Relaxed structures: Ti3Nb2C2N3

Biaxial strain was applied to Ti3Nb2C2N3 in the (0001) plane. Positive strain is tensile. The atoms and the rest of the lattice relaxed, so that the only stress is the imposed one.

Ti3Nb2C2N3 (R3m), relaxed in SCAN (VASP):
{"group": "R3m", "cell": {"a": 3.065, "c": 38.061}, "sites": [["C", "3a", 0, 0, 0.4965], ["C", "3a", 0, 0, 0.7011], ["N", "3a", 0, 0, 0.0988], ["N", "3a", 0, 0, 0.3038], ["N", "3a", 0, 0, 0.9003], ["Nb", "3a", 0, 0, 0.1971], ["Nb", "3a", 0, 0, 0.6022], ["Ti", "3a", 0, 0, 0.0018], ["Ti", "3a", 0, 0, 0.3997], ["Ti", "3a", 0, 0, 0.7986]]}

Ti3Nb2C2N3 (R3m), +0.75% biaxial strain in the (0001) plane, relaxed in PBE (Quantum ESPRESSO):
{"group": "R3m", "cell": {"a": 3.093, "c": 37.668}, "sites": [["C", "3a", 0, 0, 0.4976], ["C", "3a", 0, 0, 0.7007], ["N", "3a", 0, 0, 0.0992], ["N", "3a", 0, 0, 0.3023], ["N", "3a", 0, 0, 0.9005], ["Nb", "3a", 0, 0, 0.1981], ["Nb", "3a", 0, 0, 0.6014], ["Ti", "3a", 0, 0, 0.0016], ["Ti", "3a", 0, 0, 0.3997], ["Ti", "3a", 0, 0, 0.7989]]}

Ti3Nb2C2N3 (R3m), +1.5% biaxial strain in the (0001) plane, relaxed in PBE (Quantum ESPRESSO):
{"group": "R3m", "cell": {"a": 3.116, "c": 37.459}, "sites": [["C", "3a", 0, 0, 0.4978], ["C", "3a", 0, 0, 0.7007], ["N", "3a", 0, 0, 0.0992], ["N", "3a", 0, 0, 0.3021], ["N", "3a", 0, 0, 0.9006], ["Nb", "3a", 0, 0, 0.1982], ["Nb", "3a", 0, 0, 0.6014], ["Ti", "3a", 0, 0, 0.0015], ["Ti", "3a", 0, 0, 0.3997], ["Ti", "3a", 0, 0, 0.799]]}

Ti3Nb2C2N3 (R3m), +2.25% biaxial strain in the (0001) plane, relaxed in PBE (Quantum ESPRESSO):
{"group": "R3m", "cell": {"a": 3.139, "c": 37.255}, "sites": [["C", "3a", 0, 0, 0.2994], ["C", "3a", 0, 0, 0.5021], ["N", "3a", 0, 0, 0.0993], ["N", "3a", 0, 0, 0.6982], ["N", "3a", 0, 0, 0.9007], ["Nb", "3a", 0, 0, 0.3987], ["Nb", "3a", 0, 0, 0.8017], ["Ti", "3a", 0, 0, 0.201], ["Ti", "3a", 0, 0, 0.6003], ["Ti", "3a", 0, 0, 0.9985]]}

Ti3Nb2C2N3 (R3m), +2.25% biaxial strain in the (0001) plane, relaxed in SCAN (VASP):
{"group": "R3m", "cell": {"a": 3.134, "c": 37.355}, "sites": [["C", "3a", 0, 0, 0.2991], ["C", "3a", 0, 0, 0.5028], ["N", "3a", 0, 0, 0.0993], ["N", "3a", 0, 0, 0.697], ["N", "3a", 0, 0, 0.9011], ["Nb", "3a", 0, 0, 0.398], ["Nb", "3a", 0, 0, 0.8025], ["Ti", "3a", 0, 0, 0.201], ["Ti", "3a", 0, 0, 0.6004], ["Ti", "3a", 0, 0, 0.9987]]}

Ti3Nb2C2N3 (R3m), +2.25% biaxial strain in the (0001) plane, other dimensions held, relaxed in PBE (Quantum ESPRESSO):
{"group": "R3m", "cell": {"a": 3.139, "c": 37.884}, "sites": [["C", "3a", 0, 0, 0.2994], ["C", "3a", 0, 0, 0.5021], ["N", "3a", 0, 0, 0.0994], ["N", "3a", 0, 0, 0.6982], ["N", "3a", 0, 0, 0.9007], ["Nb", "3a", 0, 0, 0.3987], ["Nb", "3a", 0, 0, 0.8019], ["Ti", "3a", 0, 0, 0.2008], ["Ti", "3a", 0, 0, 0.6004], ["Ti", "3a", 0, 0, 0.9985]]}
